Relaxed structures: GaAlPSb

Shear strain was applied to GaAlPSb between [1-100] and [0001]. The strain is the decrease of the right angle between them, in hundredths of a radian. Indices refer to the conventional cell of the ordered crystal (P3m1). Only the atoms relaxed in the strained cells.

GaAlPSb (P3m1), +1.12% shear strain between [1-100] and [0001], relaxed in PBEsol (VASP):
{"group": "Cm", "cell": {"a": 7.08, "b": 4.088, "c": 6.776, "beta": 90.64}, "sites": [["Al", "2a", 0.3334, 0, 0.0252], ["Ga", "2a", 0.0009, 0, 0.4787], ["P", "2a", 0.3336, 0, 0.3757], ["Sb", "2a", 0.4988, 0.5, 0.8684]]}

GaAlPSb (P3m1), +2.25% shear strain between [1-100] and [0001], relaxed in PBEsol (VASP):
{"group": "Cm", "cell": {"a": 7.081, "b": 4.088, "c": 6.777, "beta": 91.29}, "sites": [["Al", "2a", 0.3336, 0, 0.0253], ["Ga", "2a", 0.0017, 0, 0.4786], ["P", "2a", 0.3337, 0, 0.3757], ["Sb", "2a", 0.4977, 0.5, 0.8684]]}

GaAlPSb (P3m1), +3.38% shear strain between [1-100] and [0001], relaxed in PBEsol (VASP):
{"group": "Cm", "cell": {"a": 7.081, "b": 4.088, "c": 6.777, "beta": 91.94}, "sites": [["Al", "2a", 0.3337, 0, 0.0253], ["Ga", "2a", 0.0025, 0, 0.4787], ["P", "2a", 0.334, 0, 0.3758], ["Sb", "2a", 0.4965, 0.5, 0.8683]]}
